Relaxed structures: CoNi3Si4

The amount of Al in strained CoNi3Si4 was varied, by putting it in place of one Ni atom (site 2 of 3) in cells of 32 and 16 atoms. In each cell the atoms and the lattice normal to the strained plane relaxed.

Al substituting for Ni (site 2 of 3) in CoNi3Si4 (Pm), under +2% of biaxial strain in the (100) plane (on the ordered crystal's own axes), 8.33% Al, relaxed in PBEsol:
32
Lattice="0 5.7189 -5.0957 0 5.7574 5.1136 6.6086 -0.0192 -5.1047" pbc="T T T"
Si 4.838 5.314 -8.467
Si 3.262 6.172 -6.684
Si 4.962 3.314 -6.067
Ni 3.277 4.6 -5.058
Ni 1.56 6.814 -5.129
Ni 4.954 6.769 -5.147
Si 3.336 2.368 -4.184
Si 3.273 8.107 -4.175
Si 4.952 5.28 -3.46
Si 1.771 5.333 -3.363
Co 4.895 1.739 -2.596
Co 1.75 1.781 -2.604
Ni 0 4.005 -2.59
Co 1.714 7.477 -2.587
Co 4.859 7.519 -2.595
Ni 3.337 3.939 -2.516
Ni 3.272 9.677 -2.507
Si 0 6.233 -1.67
Si 3.346 6.191 -1.579
Si 1.646 3.333 -0.962
Si 4.883 3.202 -0.942
Si 1.725 8.94 -0.933
Ni 0 4.641 0.019
Ni 3.331 4.619 0.047
Ni 1.655 6.788 -0.042
Ni 5.049 6.833 -0.025
Al 0 10.458 0.059
Si 0 2.44 1.028
Si 0 8.01 1.037
Si 1.657 5.299 1.645
Ni 0 4.032 2.649
Si 0 6.407 3.317

Al substituting for Ni (site 2 of 3) in CoNi3Si4 (Pm), under +2% of biaxial strain in the (100) plane (on the ordered crystal's own axes), 16.7% Al, relaxed in PBEsol:
16
Lattice="-3.3043 -0.0358 -5.1486 -3.3043 0.0358 5.1486 3.3043 5.7381 0.0274" pbc="T T T"
Co -1.763 1.753 -2.631
Ni 0 3.967 -2.635
Si -3.304 0.407 -1.645
Si -1.554 3.226 -0.979
Ni -4.976 1.049 -0.036
Ni -1.632 1.049 -0.036
Ni 0 4.625 0.06
Al -3.304 4.699 0.063
Si -3.304 2.27 1.023
Si 0 2.444 0.951
Si -1.543 5.353 1.781
Si 1.543 5.353 1.781
Co -1.541 1.789 2.517
Ni 0 3.991 2.711
Si -3.304 0.74 3.424
Si -1.751 3.262 4.169
